Relaxed structures: Al2PAs

Biaxial strain was applied to Al2PAs in the (0001) plane. Positive strain is tensile. Indices refer to the conventional cell of the ordered crystal (R3m). On the cubic axes of the simpler crystal in which P and As aren't told apart, (0001) is of the type {111}. The atoms and the rest of the lattice relaxed, so that the only stress is the imposed one.

Al2PAs (R3m), -3% biaxial strain in the (0001) plane, relaxed in PBEsol (VASP):
{"group": "R3m", "cell": {"a": 3.823, "c": 19.65}, "sites": [["Al", "3a", 0, 0, 0.0038], ["Al", "3a", 0, 0, 0.4987], ["As", "3a", 0, 0, 0.6233], ["P", "3a", 0, 0, 0.1242]]}

Al2PAs (R3m), -1.5% biaxial strain in the (0001) plane, relaxed in PBEsol (VASP):
{"group": "R3m", "cell": {"a": 3.882, "c": 19.479}, "sites": [["Al", "3a", 0, 0, 0.5019], ["Al", "3a", 0, 0, 0.9968], ["As", "3a", 0, 0, 0.376], ["P", "3a", 0, 0, 0.8752]]}

Al2PAs (R3m), +1.5% biaxial strain in the (0001) plane, relaxed in PBEsol (VASP):
{"group": "R3m", "cell": {"a": 4.001, "c": 19.161}, "sites": [["Al", "3a", 0, 0, 0.5031], ["Al", "3a", 0, 0, 0.998], ["As", "3a", 0, 0, 0.3747], ["P", "3a", 0, 0, 0.8742]]}

Al2PAs (R3m), +3% biaxial strain in the (0001) plane, relaxed in PBEsol (VASP):
{"group": "R3m", "cell": {"a": 4.06, "c": 19.015}, "sites": [["Al", "3a", 0, 0, 0.0014], ["Al", "3a", 0, 0, 0.4964], ["As", "3a", 0, 0, 0.6259], ["P", "3a", 0, 0, 0.1263]]}

Al2PAs (R3m), +3% biaxial strain in the (0001) plane, other dimensions held, relaxed in PBEsol (VASP):
{"group": "R3m", "cell": {"a": 4.06, "c": 19.312}, "sites": [["Al", "3a", 0, 0, 0.0018], ["Al", "3a", 0, 0, 0.4969], ["As", "3a", 0, 0, 0.6255], ["P", "3a", 0, 0, 0.1258]]}
